Orthorhombic InSbO2Se2 from first principles

This crystal was built from InTaO2S2 (Cmmm; itself made from RuO2 by substitution) by replacing Ta by Sb, then replacing S by Se.

The geometry is from PBE (VASP, 520 eV cutoff) under symmetry constraints. Values from the machine-learned potential MACE-MPA-0 follow a separate relaxation.

Computing times, on virtual CPUs of a shared server
Method | k-points | One run
PBE (VASP) | 7×7×11 | 4.5 min on 1 CPU
MACE-MPA-0 | n/a | 1.5 s on 1 CPU
One run is the wall time to compute the 6-atom cell from scratch, at fixed geometry with those k-points, plus any analysis of its bands, orbitals and charges, which differs between methods.

A machine-learned potential finds that this structure, once disturbed, distorts and gains at least 135 meV per atom. The density of states is a broadened average over interpolated bands, and can be 20% or more from the value at the Fermi level itself.

Method | Formation energy (eV/atom) | Volume per atom (Å³) | Density of states at E_F (states/eV per atom)
PBE | −0.606 | 20.11 | 0.37
MACE-MPA-0 | −0.785 | 21.22 | n/a

It has no band gap in PBE, and the states at the Fermi level are mainly Se p.

At 0 K, MACE-MPA-0 finds almost no stiffness against one strain.

The crystal is orthorhombic (Cmmm). Its primitive cell in POSCAR format:
InSbO2Se2
1.0
3.4018 -4.9514 0
3.4018 4.9514 0
0 0 3.5821
O Se In Sb
2 2 1 1
Direct
0.8088 0.8088 0.5
0.1912 0.1912 0.5
0.3077 0.6923 0
0.6923 0.3077 0
0 0 0
0.5 0.5 0.5